Relaxed structures: SnBiSbS4

In SnBiSbS4, every Bi atom was replaced by Sc or Y. Each began in the structure of SnBiSbS4, and the atoms and the lattice relaxed within its symmetry.

SnYSbS4 (I-4m2), held on the lattice of SnBiSbS4, relaxed in PBE (VASP):
{"group": "I-4m2", "cell": {"a": 5.663, "c": 11.267}, "sites": [["S", "4e", 0, 0, 0.2579], ["S", "4f", 0, 0.5, 0.5074], ["Sb", "2b", 0, 0, 0.5], ["Sn", "2a", 0, 0, 0], ["Y", "2d", 0, 0.5, 0.75]]}
